Monoclinic TiTeSe2 from first principles

This crystal was derived from TiSe3 (P21/m) by replacing 33.3% of the Se by Te in an ordered pattern.

The geometry is from r2SCAN+D3(BJ) (VASP, 450 eV cutoff) under symmetry constraints. Values from rev-vdW-DF2 (VASP) follow a separate relaxation.

Computing times, on virtual CPUs of a shared Intel Xeon server
Method | k-points | One run
r2SCAN+D3(BJ) (VASP) | 7×10×4 | not given
r2SCAN+D3(BJ) (GPAW) | 7×10×4 | 2.6 min on 8 CPUs
rev-vdW-DF2 (VASP) | 7×10×4 | not given
SCAN+rVV10 (VASP) | 7×10×4 | not given
HSE06+D3(BJ) (VASP) | 4×6×2 | not given
One run is the wall time to compute the 8-atom cell from scratch, at fixed geometry with those k-points, plus any analysis of its bands, orbitals and charges, which differs between methods.

The density of states is a broadened average over interpolated bands, and can be 20% or more from the value at the Fermi level itself.

The crystal is monoclinic (Pm). Its primitive cell in POSCAR format:
TiTeSe2
1.0
5.482 0 -0.0979
0 3.5793 0
-1.2719 0 9.4806
Ti Se Te
2 4 2
Direct
0.2097 0.75 0.3318
0.7866 0.25 0.6632
0.0457 0.75 0.8216
0.9394 0.25 0.1886
0.6217 0.75 0.8286
0.7306 0.75 0.4581
0.4043 0.25 0.1499
0.2621 0.25 0.558

Its r2SCAN+D3(BJ) energy of mixing from TiSe3 and TiTe3 in the P21/m structure is +13 meV/atom.

Property | r2SCAN+D3(BJ) | rev-vdW-DF2
Formation energy (eV/atom) | −0.826 | −0.740
Volume per atom (Å³) | 23.20 | 22.98
Density of states within 0.4 eV of E_F (states/eV per atom) | 0.23 | 0.29

It has no band gap in r2SCAN+D3(BJ), and the states at the Fermi level are mainly Ti d, Te p and Se p.